Relaxed structures: KO3Br

The outermost plane of O on both faces of a (11-20) film of KO3Br was replaced by S or Se. The film has 20 atoms in its cell. They relaxed, at the in-plane lattice that an earlier step gave it.

A (11-20) film of KO3Br, about 12 Å thick, relaxed in PBEsol:
20
Lattice="6.4927 0 0 -0.5437 4.3608 0 0 0 24.5277" pbc="T T F"
O 1.327 2.179 6.881
O 5.918 0.548 7.792
Br -0.086 2.147 7.761
K 3.098 0.185 7.919
O 0.431 2.465 9.322
O 3.736 2.544 9.363
Br 2.831 2.265 10.745
K 6.287 0.087 10.812
O 2.623 0.6 10.755
O 3.902 2.548 12.001
O 0.655 2.548 12.526
K 3.041 0.087 13.715
O 5.87 0.6 13.772
Br 6.077 2.265 13.783
O 0.49 2.544 15.164
O 3.678 2.465 15.206
K 6.344 0.185 16.609
O 2.672 0.548 16.735
Br 3.16 2.147 16.767
O 4.574 2.179 17.647

A (11-20) film of KO3Br, about 12 Å thick, with S for the outermost O, relaxed in PBEsol:
20
Lattice="6.4927 0 0 -0.5437 4.3608 0 0 0 23.7656" pbc="T T F"
S 1.332 2.143 5.743
Br -0.163 2.157 7.252
O 5.834 0.561 7.492
K 3.129 0.144 7.668
O 0.637 2.561 8.692
O 3.856 2.537 9.164
K 6.291 0.087 10.322
O 2.595 0.593 10.423
Br 2.809 2.257 10.445
O 3.748 2.529 11.802
O 0.501 2.529 11.963
O 5.841 0.593 13.343
Br 6.056 2.257 13.32
K 3.045 0.087 13.443
O 0.61 2.537 14.601
O 3.884 2.561 15.074
K 6.375 0.144 16.097
O 2.588 0.561 16.274
Br 3.083 2.157 16.513
S 4.578 2.143 18.022

A (11-20) film of KO3Br, about 12 Å thick, with Se for the outermost O, relaxed in PBEsol:
20
Lattice="6.4927 0 0 -0.5437 4.3608 0 0 0 23.7656" pbc="T T F"
Se 1.369 2.145 5.551
Br -0.176 2.16 7.227
O 5.825 0.563 7.489
K 3.14 0.143 7.683
O 0.665 2.573 8.644
O 3.871 2.534 9.201
K 6.288 0.09 10.303
O 2.582 0.59 10.428
Br 2.798 2.253 10.46
O 3.707 2.518 11.838
O 0.461 2.518 11.928
O 5.828 0.59 13.338
Br 6.044 2.253 13.305
K 3.042 0.09 13.462
O 0.625 2.534 14.564
O 3.911 2.573 15.121
K 6.386 0.143 16.082
O 2.579 0.563 16.276
Br 3.07 2.16 16.539
Se 4.615 2.144 18.214
